Relaxed structures: Mg14GaSn

One point defect at a time was put into Mg14GaSn: Mg vacancy (next to 12 Mg); Mg vacancy (next to 2 Ga and 10 Mg); Mg vacancy (next to 1 Ga, 10 Mg and 1 Sn). The perfect cell has 32 atoms. Its lattice was held, and the atoms relaxed.

Mg14GaSn (P-6m2), relaxed in r2SCAN:
{"group": "P-6m2", "cell": {"a": 6.328, "c": 10.143}, "sites": [["Ga", "1a", 0, 0, 0], ["Mg", "2h", "1/3", "2/3", 0.2494], ["Mg", "3j", 0.0017, 0.5009, 0], ["Mg", "3k", 0.5002, 0.0004, 0.5], ["Mg", "6n", 0.3321, 0.166, 0.2449], ["Sn", "1b", 0, 0, 0.5]]}

Mg14GaSn (P-6m2), relaxed in PBEsol:
{"group": "P-6m2", "cell": {"a": 6.328, "c": 10.114}, "sites": [["Ga", "1a", 0, 0, 0], ["Mg", "2i", "2/3", "1/3", 0.2496], ["Mg", "3j", 0.501, 0.0019, 0], ["Mg", "3k", 0.0004, 0.5002, 0.5], ["Mg", "6n", 0.166, 0.332, 0.245], ["Sn", "1b", 0, 0, 0.5]]}

A neutral Mg vacancy (next to 12 Mg) in Mg14GaSn (P-6m2), 32-atom cell, relaxed in r2SCAN:
{"group": "P3m1", "cell": {"a": 6.328, "c": 20.285}, "sites": [["Ga", "1b", "1/3", "2/3", 0.0033], ["Ga", "1b", "1/3", "2/3", 0.4978], ["Mg", "1a", 0, 0, 0.3722], ["Mg", "1a", 0, 0, 0.6251], ["Mg", "1a", 0, 0, 0.878], ["Mg", "3d", 0.0001, 0.5, 0.3748], ["Mg", "3d", 0.0009, 0.5005, 0.6227], ["Mg", "3d", 0.3273, 0.1637, 0.0031], ["Mg", "3d", 0.3303, 0.1652, 0.2466], ["Mg", "3d", 0.3315, 0.1657, 0.4987], ["Mg", "3d", 0.3334, 0.1667, 0.7516], ["Mg", "3d", 0.5002, 0.0003, 0.8802], ["Mg", "3d", 0.5002, 0.0004, 0.1223], ["Sn", "1b", "1/3", "2/3", 0.2459], ["Sn", "1b", "1/3", "2/3", 0.7527]]}

A neutral Mg vacancy (next to 12 Mg) in Mg14GaSn (P-6m2), 32-atom cell, relaxed in PBEsol:
{"group": "P3m1", "cell": {"a": 6.328, "c": 20.227}, "sites": [["Ga", "1b", "1/3", "2/3", 0.003], ["Ga", "1b", "1/3", "2/3", 0.4977], ["Mg", "1a", 0, 0, 0.3721], ["Mg", "1a", 0, 0, 0.6251], ["Mg", "1a", 0, 0, 0.8779], ["Mg", "3d", 0.0002, 0.5001, 0.3748], ["Mg", "3d", 0.0005, 0.5002, 0.1224], ["Mg", "3d", 0.0012, 0.5006, 0.6227], ["Mg", "3d", 0.3266, 0.1633, 0.0034], ["Mg", "3d", 0.3295, 0.1647, 0.2462], ["Mg", "3d", 0.3312, 0.1656, 0.4987], ["Mg", "3d", 0.3332, 0.1666, 0.7516], ["Mg", "3d", 0.5001, 0.0001, 0.8802], ["Sn", "1b", "1/3", "2/3", 0.2467], ["Sn", "1b", "1/3", "2/3", 0.7526]]}

A neutral Mg vacancy (next to 2 Ga and 10 Mg) in Mg14GaSn (P-6m2), 32-atom cell, relaxed in r2SCAN:
{"group": "Amm2", "cell": {"a": 20.285, "b": 6.328, "c": 10.961}, "sites": [["Ga", "2a", 0, 0, 0.6758], ["Ga", "2b", 0.5, 0, 0.666], ["Mg", "2b", 0.5, 0, 0.164], ["Mg", "4c", 0.1232, 0, 0.4996], ["Mg", "4c", 0.125, 0, 0.9974], ["Mg", "4c", 0.2453, 0, 0.1661], ["Mg", "4c", 0.374, 0, 0.9985], ["Mg", "4c", 0.3763, 0, 0.4987], ["Mg", "4d", 0, 0.2472, 0.9397], ["Mg", "4e", 0.5, 0.2484, 0.9148], ["Mg", "8f", 0.113, 0.2456, 0.2465], ["Mg", "8f", 0.2483, 0.2496, 0.9139], ["Mg", "8f", 0.3758, 0.2497, 0.7476], ["Sn", "4c", 0.2448, 0, 0.6667]]}

A neutral Mg vacancy (next to 2 Ga and 10 Mg) in Mg14GaSn (P-6m2), 32-atom cell, relaxed in PBEsol:
{"group": "Amm2", "cell": {"a": 20.227, "b": 6.328, "c": 10.961}, "sites": [["Ga", "2a", 0, 0, 0.6744], ["Ga", "2b", 0.5, 0, 0.6664], ["Mg", "2b", 0.5, 0, 0.1644], ["Mg", "4c", 0.1234, 0, 0.4991], ["Mg", "4c", 0.1251, 0, 0.9969], ["Mg", "4c", 0.2453, 0, 0.1661], ["Mg", "4c", 0.3739, 0, 0.9989], ["Mg", "4c", 0.3762, 0, 0.4994], ["Mg", "4d", 0, 0.2466, 0.9403], ["Mg", "4e", 0.5, 0.2484, 0.9154], ["Mg", "8f", 0.1126, 0.2449, 0.2457], ["Mg", "8f", 0.2483, 0.2496, 0.9139], ["Mg", "8f", 0.3758, 0.2495, 0.7479], ["Sn", "4c", 0.2447, 0, 0.6668]]}

A neutral Mg vacancy (next to 1 Ga, 10 Mg and 1 Sn) in Mg14GaSn (P-6m2), 32-atom cell, relaxed in r2SCAN:
31
Lattice="6.3283 0 0 -3.1641 5.4805 0 0 0 20.2853" pbc="T T T"
Mg 4.736 0.919 0.02
Mg 1.533 0.981 0.111
Mg 3.081 3.662 0.111
Mg -1.477 2.715 2.479
Mg 0.074 5.402 2.479
Mg -3.115 5.452 2.547
Mg 1.605 0.928 4.99
Mg 4.769 0.9 5.043
Sn 0.04 3.63 5.048
Mg 3.163 3.626 4.99
Mg -1.56 2.738 7.61
Mg 1.598 2.731 7.604
Mg -3.147 5.471 7.567
Mg 0.013 5.463 7.61
Mg 1.578 0.905 10.116
Mg 4.763 0.904 10.118
Ga 0.013 3.646 10.109
Mg 3.17 3.661 10.116
Mg -1.582 2.747 12.629
Mg 1.57 2.747 12.624
Mg -0.005 5.477 12.629
Mg 6.323 0.003 12.676
Mg 1.562 0.926 15.243
Mg 4.729 0.923 15.24
Sn -0.016 3.663 15.243
Mg 3.143 3.665 15.243
Mg 3.123 0.016 17.843
Mg 6.303 0.015 17.807
Mg 4.712 2.768 17.843
Mg 1.543 2.763 17.854
Ga -0.032 3.672 20.254

A neutral Mg vacancy (next to 1 Ga, 10 Mg and 1 Sn) in Mg14GaSn (P-6m2), 32-atom cell, relaxed in PBEsol:
31
Lattice="6.3283 0 0 -3.1642 5.4805 0 0 0 20.2273" pbc="T T T"
Mg 4.734 0.92 0.017
Mg 1.532 0.988 0.119
Mg 3.074 3.66 0.119
Mg -1.465 2.714 2.472
Mg 0.081 5.392 2.472
Mg -3.114 5.452 2.543
Mg 1.607 0.932 4.968
Mg 4.769 0.901 5.031
Sn 0.04 3.631 5.034
Mg 3.161 3.623 4.968
Mg -3.146 5.47 7.541
Mg -1.559 2.738 7.588
Mg 1.598 2.731 7.583
Mg 0.014 5.461 7.588
Mg 1.577 0.904 10.088
Mg 4.765 0.903 10.09
Ga 0.011 3.647 10.079
Mg 3.17 3.663 10.088
Mg 6.323 0.003 12.641
Mg -1.58 2.748 12.593
Mg 1.568 2.748 12.589
Mg -0.005 5.475 12.593
Mg 1.56 0.926 15.199
Mg 4.729 0.923 15.196
Sn -0.018 3.664 15.199
Mg 3.143 3.666 15.199
Mg 3.122 0.016 17.79
Mg 6.302 0.015 17.757
Mg 1.542 2.764 17.801
Mg 4.711 2.769 17.79
Ga -0.034 3.673 20.196
